La2GaInO6 (P4/mmm)

This crystal was modelled from La2GaAlO6 (P4/mmm; itself made from LaAlO3 by substitution) by replacing Al by In.

How was it computed?
We optimised the atoms and lattice with plane-wave LDA in VASP, keeping the symmetry. We then ran the hybrid r2SCANh (VASP) on the result. For comparison we relaxed it with the machine-learned potential MACE-MPA-0.

Computing times, on virtual CPUs of a shared server
Method | k-points | One run
LDA (VASP) | 6×6×3 | 2.1 min on 1 CPU
r2SCANh (VASP) | 4×4×2 | 8.5 min on 8 CPUs
MACE-MPA-0 | n/a | under 1 s on 1 CPU
One run is the wall time to compute the 10-atom cell from scratch, at fixed geometry with those k-points, plus any analysis of its bands, orbitals and charges, which differs between methods.

A machine-learned potential finds that this structure, once disturbed, distorts and gains at least 190 meV per atom.

Where are the atoms?
The crystal is tetragonal (P4/mmm). Its primitive cell in extended XYZ format, in Å:
10
Lattice="3.9828 0 0 0 3.9828 0 0 0 7.8777" pbc="T T T"
O 1.991 0 0
O 0 1.991 0
O 0 0 1.849
O 1.991 0 3.939
O 0 1.991 3.939
O 0 0 6.029
In 0 0 3.939
Ga 0 0 0
La 1.991 1.991 1.884
La 1.991 1.991 5.994

In has 6 O at 1.99 to 2.09 Å; Ga has 6 O at 1.85 to 1.99 Å.

What does the calculation predict?
Property | LDA | r2SCANh | MACE-MPA-0
Band gap (eV) | 1.67 | 2.87 | n/a
Formation energy (eV/atom) | −2.805 | n/a | −2.553
Volume per atom (Å³) | 12.50 | n/a | 13.23
Harmonic-mean electron mass (m_e) | 0.632 | n/a | n/a
Highest TO phonon at Γ (cm⁻¹) | 843 | n/a | 787

In LDA the gap is indirect; the valence edge is mainly O p; the conduction edge is mainly La d. r2SCAN in the program GPAW has no result, as it didn't converge within the allowed steps. The hybrid HSE06@PBE in the program GPAW has no result, as it didn't converge within the allowed steps.

What is known of its stability?
At 0 K, LDA finds it unstable, with imaginary vibration at the zone centre (down to 180i cm⁻¹).